Trigonal Mo4Cr9 from first principles

Mo4Cr9 was modelled from W4Cr9 (R-3m) by replacing W by Mo.

Structure relaxed by r2SCAN in our DFT code. Relaxed separately: the hybrid HSE06 (our DFT code), PBEsol (our DFT code) and the machine-learned potential PET-OMat-S.

Computing times, on virtual CPUs of a shared Intel Xeon server
Method | k-points | One run
r2SCAN (our DFT code) | 8×8×8 | 2 min on 2 CPUs
r2SCAN (VASP) | 8×8×8 | not given
PBEsol (our DFT code) | 8×8×8 | 72 s on 2 CPUs
r2SCAN-L (VASP) | 8×8×8 | not given
r2SCAN+rVV10 (our DFT code) | 8×8×8 | 1.8 min on 1 CPU
HSE06 (our DFT code) | 8×8×8 | 84 s on 16 CPUs
HSEsol (our DFT code) | 8×8×8 | 91 s on 16 CPUs
PET-OMat-S | n/a | under 1 s on 1 CPU
One run is the wall time to compute the 13-atom cell from scratch, at fixed geometry with those k-points, plus any analysis of its bands, orbitals and charges, which differs between methods.

The properties listed below are for a state with no moment on Cr. HSE06 tends to make a metal's bands too wide and its moments too large, so a GGA is often nearer to measurement. The density of states is a broadened average over interpolated bands, and can be 20% or more from the value at the Fermi level itself.

The crystal is trigonal (R-3m). Its primitive cell in POSCAR format:
Mo4Cr9
1.0
2.3591 -4.0861 0
4.7182 0 0
-2.3591 1.362 8.6648
Cr Mo
9 4
Direct
0 0 0
0.4572 0.4572 0.3715
0.5428 0.5428 0.6285
0.9089 0.4122 0.23
0.0911 0.5878 0.77
0.9089 0.9089 0.23
0.0911 0.0911 0.77
0.4122 0.9089 0.23
0.5878 0.0911 0.77
0.1678 0.1678 0.5033
0.8322 0.8322 0.4967
0.3512 0.3512 0.0536
0.6488 0.6488 0.9464

Property | Method and value
Formation energy (eV/atom) | r2SCAN gives 0.321, HSE06 gives 0.933, PBEsol gives 0.107, PET-OMat-S gives 0.107
Volume per atom (Å³) | r2SCAN gives 12.85, HSE06 gives 12.63, PBEsol gives 12.64, PET-OMat-S gives 13.02
Bulk modulus (GPa) | PET-OMat-S gives 225
Density of states within 0.4 eV of E_F (states/eV per atom) | r2SCAN gives 1.10, HSE06 gives 0.67, PBEsol gives 1.19

It has no band gap in r2SCAN, and the states at the Fermi level are mainly Cr d and Mo d. It has none in HSE06 or HSEsol either.

At 0 K, PET-OMat-S finds no imaginary vibration in a supercell of 52 atoms. In r2SCAN it is unstable against its elements.